Relaxed structures: SnGe6Se3Te4

In SnGe6Se3Te4, every Sn atom was replaced by Fe, Pt or Pb. Each began in the structure of SnGe6Se3Te4, and the atoms and the lattice relaxed within its symmetry.

FeGe6Se3Te4 (R3m), spin-polarized, unstable to distortion according to a learned potential, relaxed in rev-vdW-DF2 (VASP):
{"group": "R3m", "cell": {"a": 4.076, "c": 70.306}, "sites": [["Fe", "3a", 0, 0, 0.2811], ["Ge", "3a", 0, 0, 0.1437], ["Ge", "3a", 0, 0, 0.4316], ["Ge", "3a", 0, 0, 0.5734], ["Ge", "3a", 0, 0, 0.7137], ["Ge", "3a", 0, 0, 0.8556], ["Ge", "3a", 0, 0, 0.9959], ["Se", "3a", 0, 0, 0.4977], ["Se", "3a", 0, 0, 0.7856], ["Se", "3a", 0, 0, 0.9282], ["Te", "3a", 0, 0, 0.071], ["Te", "3a", 0, 0, 0.213], ["Te", "3a", 0, 0, 0.3531], ["Te", "3a", 0, 0, 0.6353]]}

PtGe6Se3Te4 (R3m), unstable to distortion according to a learned potential, relaxed in rev-vdW-DF2 (VASP):
{"group": "R3m", "cell": {"a": 4.06, "c": 72.635}, "sites": [["Ge", "3a", 0, 0, 0.1448], ["Ge", "3a", 0, 0, 0.4324], ["Ge", "3a", 0, 0, 0.5746], ["Ge", "3a", 0, 0, 0.7145], ["Ge", "3a", 0, 0, 0.8572], ["Ge", "3a", 0, 0, 0.9963], ["Pt", "3a", 0, 0, 0.2838], ["Se", "3a", 0, 0, 0.4966], ["Se", "3a", 0, 0, 0.784], ["Se", "3a", 0, 0, 0.9275], ["Te", "3a", 0, 0, 0.0694], ["Te", "3a", 0, 0, 0.2127], ["Te", "3a", 0, 0, 0.3514], ["Te", "3a", 0, 0, 0.6338]]}

PbGe6Se3Te4 (R3m), relaxed in rev-vdW-DF2 (VASP):
{"group": "R3m", "cell": {"a": 4.159, "c": 73.799}, "sites": [["Ge", "3a", 0, 0, 0.1469], ["Ge", "3a", 0, 0, 0.2822], ["Ge", "3a", 0, 0, 0.4313], ["Ge", "3a", 0, 0, 0.5669], ["Ge", "3a", 0, 0, 0.8569], ["Ge", "3a", 0, 0, 0.9973], ["Pb", "3a", 0, 0, 0.7168], ["Se", "3a", 0, 0, 0.0802], ["Se", "3a", 0, 0, 0.2158], ["Se", "3a", 0, 0, 0.5057], ["Te", "3a", 0, 0, 0.3575], ["Te", "3a", 0, 0, 0.643], ["Te", "3a", 0, 0, 0.7924], ["Te", "3a", 0, 0, 0.9279]]}
